Computed properties of MnCuGa (P-62m)

The starting structure is a calculated one from the Alexandria database (agm002288395).

How was it computed?
The geometry is from r2SCAN (our DFT code, 500 eV cutoff) under symmetry constraints. Single-point runs followed with the hybrid HSE06 (our DFT code). Values from PBEsol (our DFT code) follow a separate relaxation.

Computing times, on virtual CPUs of a shared AMD EPYC server
Method | k-points | One run
r2SCAN (our DFT code) | 6×6×12 | 2.5 min on 1 CPU
r2SCAN (VASP) | 6×6×12 | not given
PBEsol (our DFT code) | 6×6×12 | 95 s on 1 CPU
mBEEF (VASP) | 6×6×12 | not given
r2SCAN+rVV10 (our DFT code) | 6×6×12 | 1.8 min on 1 CPU
HSE06 (our DFT code) | 6×6×11 | 2.4 min on 16 CPUs
PBEsol+DMFT (w2dynamics) | 12×6×6 | not given
One run is the wall time to compute the 9-atom cell from scratch, at fixed geometry with those k-points, plus any analysis of its bands, orbitals and charges, which differs between methods. DMFT's k-points and times are for primitive cells, which can have fewer atoms, and one run covers its bands and all the iterations of its loop.

r2SCAN tends to overstate a metal's moments. The formation energy's elemental references include antiferromagnetic fcc Mn. HSE06 tends to make a metal's bands too wide and its moments too large, so a GGA is often nearer to measurement. Bulk MnCuGa was computed with parallel spins. At its relaxed geometry under PBEsol, the lower of two antiparallel starts ends about 30 meV per magnetic atom higher, and no other order was tried. That test may not hold for r2SCAN, which finds much larger moments.

What does the calculation predict?
Property | Method and value
Formation energy (eV/atom) | r2SCAN gives −0.162, PBEsol gives −0.038
Spin moment per atom (μB) | r2SCAN gives 1.22, HSE06 gives 1.37, PBEsol gives 1.01
Volume per atom (Å³) | r2SCAN gives 13.55, PBEsol gives 12.72
Bulk modulus (GPa) | PBEsol gives 134

It has no band gap in r2SCAN. It has none in HSE06 either. The machine-learned potential PET-OMat-S disagrees on the bulk modulus, giving 100 GPa. Dynamical mean-field theory (PBEsol+DMFT in w2dynamics; U = 6 eV and J = 0.76 eV on Mn d) describes the paramagnet at 600 K. Such results depend on U and J. The paramagnet is a bad metal, in which d electrons of Mn scatter too strongly to form quasiparticles, so it has no mass enhancement. It has unscreened d moments of up to 3.3 μB.

What is known of its stability?
At 0 K, PBEsol finds no imaginary vibration at the zone centre.

Where are the atoms?
data_MnCuGa
_symmetry_space_group_name_H-M 'P-62m'
_symmetry_Int_Tables_number 189
_cell_length_a 7.07
_cell_length_b 7.07
_cell_length_c 2.817
_cell_angle_alpha 90
_cell_angle_beta 90
_cell_angle_gamma 120
loop_
_atom_site_label
_atom_site_fract_x
_atom_site_fract_y
_atom_site_fract_z
Mn1 0 0.6314 0
Cu1 0 0 0
Cu2 0.3333 0.6667 0.5
Ga1 0 0.2981 0.5